Computed properties of CoMn2NbO6 (P1)

This crystal was built from MgMn2NbO6 (P1) by replacing Mg by Co.

The geometry is from HSE06 (420 eV cutoff). Values from r2SCAN and the machine-learned potential CHGNet 0.3.0 follow a separate relaxation.

Computing times, on virtual CPUs of a shared AMD EPYC server
Method | k-points | One run
HSE06 | 3×3×3 | 2.8 min on 1 CPU
r2SCAN | 6×7×6 | 2.6 min on 2 CPUs
r2SCAN+rVV10 | 6×7×6 | 1.7 min on 2 CPUs
CHGNet 0.3.0 | n/a | under 1 s on 1 CPU
PBEsol+DMFT (w2dynamics) | 8×8×6 | not given
One run is the wall time to compute the 10-atom cell from scratch, at fixed geometry with those k-points, plus any analysis of its bands, orbitals and charges, which differs between methods. Semilocal runs correct the energies, forces and stresses of HSE06 for a coarse k-mesh, and a single run's time leaves them out. DMFT's k-points and times are for primitive cells, which can have fewer atoms, and one run covers its bands and all the iterations of its loop.

The formation energy's elemental references include antiferromagnetic fcc Mn. The HSE06 k-mesh is coarse, which can put its gap about 0.05 eV off. Bulk CoMn2NbO6 was computed with one antiparallel order, which can lower its symmetry. At its relaxed geometry under PBEsol, the parallel order ends about 70 meV per magnetic atom higher, and no other order was tried. That test may not hold for HSE06, which finds much larger moments.

Band gap (eV): HSE06 gives 2.72, r2SCAN gives 0.89
Formation energy (eV/atom): HSE06 gives −2.134, r2SCAN gives −2.148
Spin moment per atom (μB): HSE06 gives 0.20, r2SCAN gives 0.20
Volume per atom (Å³): HSE06 gives 11.05, r2SCAN gives 10.93, CHGNet 0.3.0 gives 11.54
Bulk modulus (GPa): HSE06 gives 154, r2SCAN gives 158, CHGNet 0.3.0 gives 102
Harmonic-mean hole mass (m_e): r2SCAN gives 2.91

PBEsol in a DFT program disagrees on the band gap, giving 0.00 eV. Dynamical mean-field theory (PBEsol+DMFT in w2dynamics; U = 8.1 eV and J = 0.88 eV on Co d; U = 6.8 eV and J = 0.76 eV on Mn d; U = 3.1 eV and J = 0.48 eV on Nb d; a static U of 8 eV on O p) describes the paramagnet at 600 K. Such results depend on U and J, and a gap is typically 0.6 eV off. The paramagnet is an insulator, whose states are 76% Co and Mn and Nb d just below the gap and 79% just above. It has a gap of about 2.2 eV and unscreened d moments of up to 4.8 μB. These are doubtful, since the loop parted the Mn sites' d counts by 0.3 electrons, which may be an artefact of its fixed density.

At 0 K, PBEsol in a DFT program finds no imaginary vibration at the zone centre.

Triclinic, P1 (No. 1), with a = 5.078 Å, b = 5.175 Å, c = 5.506 Å, α = 116.6°, β = 90.0°, γ = 117.7°
O (0.377, 0.188, 0.338), (0.893, 0.476, 0.791), (0.749, 0.890, 0.297), (0.278, 0.204, 0.802), (0.126, 0.547, 0.357), (0.595, 0.907, 0.810)
Co (0.981, 0.961, 0.978)
Mn (0.191, 0.396, 0.615), (0.700, 0.413, 0.141)
Nb (0.492, 0.987, 0.519)